Na2MgSe2 (Ibam)

This crystal was derived from Na2ZnSe2 (Ibam) by replacing Zn by Mg.

How was it computed?
VASP relaxed the cell in PBEsol, with PBE PAW potentials (Na_pv, Mg, Se), a 450 eV cutoff, Gaussian smearing of 0.02 eV. That geometry also served for the hybrid PBE0@PBE (GPAW). A copy was also relaxed with the machine-learned potential PET-OMat-S+D3(BJ).

Computing times, on virtual CPUs of a shared Intel Xeon server
Method | k-points | One run
PBEsol (VASP) | 6×6×6 | not given
mBJ (VASP) | 6×6×6 | not given
PBE0@PBE (GPAW) | 3×3×3 | 3.6 min on 2 CPUs
PET-OMat-S+D3(BJ) | n/a | under 1 s on 1 CPU
One run is the wall time to compute the 10-atom cell from scratch, at fixed geometry with those k-points, plus any analysis of its bands, orbitals and charges, which differs between methods.

Where are the atoms?
The crystal is orthorhombic (Ibam). Its primitive cell in JSON:
{"lattice_angstrom": [[-3.5108, 5.6669, 3.1549], [3.5108, -5.6669, 3.1549], [3.5108, 5.6669, -3.1549]], "species": ["Na", "Na", "Na", "Na", "Mg", "Mg", "Se", "Se", "Se", "Se"], "fractional": [[0.141, 0.3636, 0.5047], [0.859, 0.6364, 0.4953], [0.359, 0.8636, 0.2226], [0.641, 0.1364, 0.7774], [0.25, 0.25, 0.0], [0.75, 0.75, 0.0], [0.6123, 0.7245, 0.3368], [0.3877, 0.2755, 0.6632], [0.8877, 0.2245, 0.1122], [0.1123, 0.7755, 0.8878]]}

What does the calculation predict?
Method | Band gap (eV) | Formation energy (eV/atom) | Volume per atom (Å³) | Bulk modulus (GPa)
PBEsol | 2.08 | −1.117 | 25.11 | 27
PBE0@PBE | 3.72 | n/a | n/a | n/a
PET-OMat-S+D3(BJ) | n/a | −1.161 | 24.41 | 28

In PBEsol the gap is direct; the valence edge is mainly Se p; the conduction edge is mainly Se s and Na s.

What is known of its stability?
At 0 K, PBEsol finds a vibration that is very soft or unstable, though PBEsol in the program GPAW finds no imaginary vibration at the zone centre.